Computed properties of Zr4P3N (Pm-3m)

This crystal was modelled from ZrP (Fm-3m) by replacing 25% of the P by N in an ordered pattern.

Method
PBEsol: plane-wave DFT (VASP), gave the structure
PET-OMAD-S: machine-learned potential, relaxed for itself

Computing times, on virtual CPUs of a shared Intel Xeon server
Method | k-points | One run
PBEsol (VASP) | 7×7×7 | 66 s on 1 CPU
PET-OMAD-S | n/a | under 1 s on 1 CPU
One run is the wall time to compute the 8-atom cell from scratch, at fixed geometry with those k-points, plus any analysis of its bands, orbitals and charges, which differs between methods.

A machine-learned potential finds that this structure, once disturbed, distorts and gains at least 62 meV per atom. The formation energy's elemental references include orthorhombic P. The density of states is a broadened average over interpolated bands, and can be 20% or more from the value at the Fermi level itself.

Structure
The crystal is cubic (Pm-3m). Its primitive cell in fractional coordinates:
a, b, c = 5.097, 5.097, 5.097 Å; α, β, γ = 90°, 90°, 90°
N 0 0 0
P 0 0.5 0.5
P 0.5 0 0.5
P 0.5 0.5 0
Zr 0.5 0.5 0.5
Zr 0.5 0 0
Zr 0 0.5 0
Zr 0 0 0.5

Properties
Property | PBEsol | PET-OMAD-S
Formation energy (eV/atom) | −1.310 | −1.345
Volume per atom (Å³) | 16.55 | 16.50
Bulk modulus (GPa) | 162 | 148
Density of states within 0.4 eV of E_F (states/eV per atom) | 0.43 | n/a
Shear modulus (GPa) | 85 | 70
Debye temperature from elasticity (K) | 492 | 448

It has no band gap in PBEsol, and the states at the Fermi level are mainly Zr d.

Stability
At 0 K, PBEsol finds it unstable, with imaginary vibration at the zone centre (down to 128i cm⁻¹).